Relaxed structures: SrAg2GeSi

In SrAg2GeSi, a fraction x of the Sr atoms was replaced by Ba. Every composition used one cell of 10 atoms with 2 of these sites, and the atoms and the lattice relaxed.

SrAg2GeSi (Fmm2), relaxed in r2SCAN:
{"group": "Fmm2", "cell": {"a": 6.231, "b": 6.265, "c": 10.667}, "sites": [["Ag", "8b", 0.25, 0.25, 0.2538], ["Ge", "4a", 0, 0, 0.6079], ["Si", "4a", 0, 0, 0.3841], ["Sr", "4a", 0, 0, 0.0004]]}

SrAg2GeSi (Fmm2), relaxed in PBEsol:
{"group": "Fmm2", "cell": {"a": 6.167, "b": 6.204, "c": 10.534}, "sites": [["Ag", "8b", 0.25, 0.25, 0.2537], ["Ge", "4a", 0, 0, 0.6099], ["Si", "4a", 0, 0, 0.3823], ["Sr", "4a", 0, 0, 0.0003]]}

SrAg2GeSi (Fmm2), relaxed in r2SCAN+rVV10:
{"group": "Fmm2", "cell": {"a": 6.195, "b": 6.229, "c": 10.628}, "sites": [["Ag", "8b", 0.25, 0.25, 0.2537], ["Ge", "4a", 0, 0, 0.6081], ["Si", "4a", 0, 0, 0.3841], ["Sr", "4a", 0, 0, 0.0004]]}

SrAg2GeSi (Fmm2), relaxed in HSE06:
{"group": "Fmm2", "cell": {"a": 6.248, "b": 6.283, "c": 10.699}, "sites": [["Ag", "8b", 0.25, 0.25, 0.2536], ["Ge", "4a", 0, 0, 0.6076], ["Si", "4a", 0, 0, 0.3853], ["Sr", "4a", 0, 0, 0.9999]]}

SrAg2GeSi (Fmm2), relaxed in HSE12s:
{"group": "Fmm2", "cell": {"a": 6.254, "b": 6.289, "c": 10.729}, "sites": [["Ag", "8b", 0.25, 0.25, 0.2535], ["Ge", "4a", 0, 0, 0.6071], ["Si", "4a", 0, 0, 0.3862], ["Sr", "4a", 0, 0, 0.9997]]}

BaSrAg4Ge2Si2 (Amm2), relaxed in PBEsol:
{"group": "Amm2", "cell": {"a": 6.287, "b": 6.302, "c": 10.517}, "sites": [["Ag", "8f", 0.2542, 0.2485, 0.7463], ["Ba", "2a", 0, 0, 0.9998], ["Ge", "2a", 0, 0, 0.3875], ["Ge", "2b", 0.5, 0, 0.8896], ["Si", "2a", 0, 0, 0.6194], ["Si", "2b", 0.5, 0, 0.1197], ["Sr", "2b", 0.5, 0, 0.499]]}

BaSrAg4Ge2Si2 (Amm2), relaxed in r2SCAN+rVV10:
{"group": "Amm2", "cell": {"a": 6.335, "b": 6.35, "c": 10.577}, "sites": [["Ag", "8f", 0.2547, 0.2484, 0.7463], ["Ba", "2a", 0, 0, 0.9997], ["Ge", "2a", 0, 0, 0.389], ["Ge", "2b", 0.5, 0, 0.8911], ["Si", "2a", 0, 0, 0.6179], ["Si", "2b", 0.5, 0, 0.1182], ["Sr", "2b", 0.5, 0, 0.4988]]}

BaSrAg4Ge2Si2 (Amm2), relaxed in HSE06:
{"group": "Amm2", "cell": {"a": 6.381, "b": 6.402, "c": 10.654}, "sites": [["Ag", "8f", 0.2544, 0.2488, 0.7464], ["Ba", "2a", 0, 0, 0.0001], ["Ge", "2a", 0, 0, 0.3901], ["Ge", "2b", 0.5, 0, 0.8915], ["Si", "2a", 0, 0, 0.6165], ["Si", "2b", 0.5, 0, 0.1167], ["Sr", "2b", 0.5, 0, 0.4995]]}

BaSrAg4Ge2Si2 (Amm2), relaxed in HSE12s:
{"group": "Amm2", "cell": {"a": 6.394, "b": 6.414, "c": 10.67}, "sites": [["Ag", "8f", 0.2543, 0.2489, 0.7465], ["Ba", "2a", 0, 0, 0.0002], ["Ge", "2a", 0, 0, 0.3907], ["Ge", "2b", 0.5, 0, 0.8919], ["Si", "2a", 0, 0, 0.6156], ["Si", "2b", 0.5, 0, 0.1158], ["Sr", "2b", 0.5, 0, 0.4996]]}

BaAg2GeSi (Fmm2), relaxed in r2SCAN (doubtful: two programs disagree under PBEsol):
{"group": "Fmm2", "cell": {"a": 6.498, "b": 6.499, "c": 10.594}, "sites": [["Ag", "8b", 0.25, 0.25, 0.2462], ["Ba", "4a", 0, 0, 0.9991], ["Ge", "4a", 0, 0, 0.3892], ["Si", "4a", 0, 0, 0.6192]]}

BaAg2GeSi (started in Fmm2), relaxed in PBEsol (doubtful: two programs disagree under PBEsol):
{"group": "I4mm", "cell": {"a": 4.52, "c": 10.509}, "sites": [["Ag", "4b", 0, 0.5, 0.2537], ["Ba", "2a", 0, 0, 0.0008], ["Ge", "2a", 0, 0, 0.6128], ["Si", "2a", 0, 0, 0.3791]]}

BaAg2GeSi (Fmm2), relaxed in r2SCAN+rVV10:
{"group": "Fmm2", "cell": {"a": 6.457, "b": 6.459, "c": 10.549}, "sites": [["Ag", "8b", 0.25, 0.25, 0.2464], ["Ba", "4a", 0, 0, 0.9991], ["Ge", "4a", 0, 0, 0.3888], ["Si", "4a", 0, 0, 0.6193]]}

BaAg2GeSi (Fmm2), relaxed in HSE06:
{"group": "Fmm2", "cell": {"a": 6.505, "b": 6.506, "c": 10.627}, "sites": [["Ag", "8b", 0.25, 0.25, 0.2465], ["Ba", "4a", 0, 0, 0.9996], ["Ge", "4a", 0, 0, 0.3898], ["Si", "4a", 0, 0, 0.6177]]}

BaAg2GeSi (Fmm2), relaxed in HSE12s:
{"group": "Fmm2", "cell": {"a": 6.521, "b": 6.525, "c": 10.635}, "sites": [["Ag", "8b", 0.25, 0.25, 0.2466], ["Ba", "4a", 0, 0, 0.9997], ["Ge", "4a", 0, 0, 0.3902], ["Si", "4a", 0, 0, 0.6168]]}
